Cubic Mo4Cr3WMn4In4 from first principles

This crystal was derived from MoCrMnAl (F-43m) by replacing 25% of the Cr by W in an ordered pattern, then replacing Al by In.

Structure relaxed by PBEsol in our DFT code. Relaxed separately: the machine-learned potential SevenNet-l3i5.

Computing times, on virtual CPUs of a shared AMD EPYC server
Method | k-points | One run
PBEsol (our DFT code) | 5×5×5 | 96 s on 1 CPU
r2SCAN (VASP) | 5×5×5 | not given
TM (VASP) | 5×5×5 | not given
SevenNet-l3i5 | n/a | under 1 s on 1 CPU
PBEsol+DMFT (w2dynamics) | 6×6×6 | not given
One run is the wall time to compute the 16-atom cell from scratch, at fixed geometry with those k-points, plus any analysis of its bands, orbitals and charges, which differs between methods. DMFT's k-points and times are for primitive cells, which can have fewer atoms, and one run covers its bands and all the iterations of its loop.

The formation energy's elemental references include antiferromagnetic fcc Mn. The density of states is a broadened average over interpolated bands, and can be 20% or more from the value at the Fermi level itself. The spins were started parallel, and another order may lie lower.

The crystal is cubic (P-43m). Its primitive cell in POSCAR format:
Mo4Cr3WMn4In4
1.0
6.1491 0 0
0 -6.1491 0
0 0 -6.1491
In W Cr Mn Mo
4 1 3 4 4
Direct
0.4947 0.5053 0.5053
0.4947 0.9947 0.9947
0.0053 0.5053 0.9947
0.0053 0.9947 0.5053
0.75 0.25 0.25
0.75 0.75 0.75
0.25 0.25 0.75
0.25 0.75 0.25
0.25 0.75 0.75
0.25 0.25 0.25
0.75 0.75 0.25
0.75 0.25 0.75
0.0007 0.9993 0.9993
0.0007 0.5007 0.5007
0.4993 0.9993 0.5007
0.4993 0.5007 0.9993

At 0 K, SevenNet-l3i5 finds it unstable, with imaginary vibration at the zone centre (down to 61i cm⁻¹). In PBEsol it is unstable against its elements.

Property | PBEsol | SevenNet-l3i5
Formation energy (eV/atom) | 0.357 | 0.274
Spin moment per atom (μB) | 0.50 | n/a
Volume per atom (Å³) | 14.53 | 16.01
Density of states within 0.4 eV of E_F (states/eV per atom) | 0.92 | n/a

It has no band gap in PBEsol, and the states at the Fermi level are mainly Mn d and Cr d. Local-orbital PBEsol in the program CP2K has no result, as it didn't converge within the allowed steps. The hybrid HSE06 in our DFT code has no result, as its electronic state failed the program's own checks. Dynamical mean-field theory (PBEsol+DMFT in w2dynamics; U = 4.5 eV and J = 0.7 eV on Cr d; U = 6 eV and J = 0.76 eV on Mn d; U = 3.2 eV and J = 0.53 eV on Mo d) describes the paramagnet at 600 K. Such results depend on U and J. The paramagnet is a metal whose quasiparticles are damped, so its mass enhancement is rough. It has a mass enhancement of 3.1 and unscreened d moments of up to 2.0 μB.